Relaxed structures: CsO

The crystal structure of CsO at 1 GPa was changed from Immm to zinc blende, wurtzite or rocksalt. The composition was held, and the atoms and the lattice relaxed at 1 GPa within each structure's symmetry.

CsO (F-43m), at 1 GPa, relaxed in PBE (VASP):
{"group": "F-43m", "cell": {"a": 6.462}, "sites": [["Cs", "4a", 0, 0, 0], ["O", "4d", 0.25, 0.25, 0.75]]}

CsO (Fm-3m), at 1 GPa, relaxed in PBE (VASP):
{"group": "Fm-3m", "cell": {"a": 5.886}, "sites": [["Cs", "4a", 0, 0, 0], ["O", "4b", 0, 0, 0.5]]}
